Relaxed structures: NbWMo5

A uniaxial stress strained NbWMo5 along [001]. Positive strain is tensile. Indices refer to the conventional cell of the ordered crystal (Fmm2). The atoms and the rest of the lattice relaxed, so that the only stress is the imposed one.

NbWMo5 (Fmm2), -1.6% uniaxial strain along [001], relaxed in PBEsol (Quantum ESPRESSO):
{"group": "Fmm2", "cell": {"a": 3.157, "b": 4.487, "c": 30.719}, "sites": [["Mo", "4a", 0, 0, 0.0007], ["Mo", "4a", 0, 0, 0.1419], ["Mo", "4a", 0, 0, 0.5714], ["Mo", "4a", 0, 0, 0.7119], ["Mo", "4a", 0, 0, 0.8589], ["Nb", "4a", 0, 0, 0.2854], ["W", "4a", 0, 0, 0.4297]]}

NbWMo5 (Fmm2), -0.8% uniaxial strain along [001], relaxed in PBEsol (Quantum ESPRESSO):
{"group": "Fmm2", "cell": {"a": 3.151, "b": 4.471, "c": 30.969}, "sites": [["Mo", "4a", 0, 0, 0.0007], ["Mo", "4a", 0, 0, 0.1418], ["Mo", "4a", 0, 0, 0.5714], ["Mo", "4a", 0, 0, 0.7119], ["Mo", "4a", 0, 0, 0.859], ["Nb", "4a", 0, 0, 0.2854], ["W", "4a", 0, 0, 0.4297]]}

NbWMo5 (Fmm2), +0.8% uniaxial strain along [001], relaxed in PBEsol (Quantum ESPRESSO):
{"group": "Fmm2", "cell": {"a": 3.141, "b": 4.44, "c": 31.468}, "sites": [["Mo", "4a", 0, 0, 0.0007], ["Mo", "4a", 0, 0, 0.1417], ["Mo", "4a", 0, 0, 0.5714], ["Mo", "4a", 0, 0, 0.7118], ["Mo", "4a", 0, 0, 0.8592], ["Nb", "4a", 0, 0, 0.2855], ["W", "4a", 0, 0, 0.4298]]}

NbWMo5 (Fmm2), +1.6% uniaxial strain along [001], relaxed in PBEsol (Quantum ESPRESSO):
{"group": "Fmm2", "cell": {"a": 3.136, "b": 4.425, "c": 31.718}, "sites": [["Mo", "4a", 0, 0, 0.0006], ["Mo", "4a", 0, 0, 0.1416], ["Mo", "4a", 0, 0, 0.5713], ["Mo", "4a", 0, 0, 0.7117], ["Mo", "4a", 0, 0, 0.8594], ["Nb", "4a", 0, 0, 0.2855], ["W", "4a", 0, 0, 0.4299]]}

NbWMo5 (Fmm2), +1.6% uniaxial strain along [001], other dimensions held, relaxed in PBEsol (Quantum ESPRESSO):
{"group": "Fmm2", "cell": {"a": 3.146, "b": 4.455, "c": 31.718}, "sites": [["Mo", "4a", 0, 0, 0.0006], ["Mo", "4a", 0, 0, 0.1416], ["Mo", "4a", 0, 0, 0.5713], ["Mo", "4a", 0, 0, 0.7116], ["Mo", "4a", 0, 0, 0.8594], ["Nb", "4a", 0, 0, 0.2855], ["W", "4a", 0, 0, 0.4299]]}
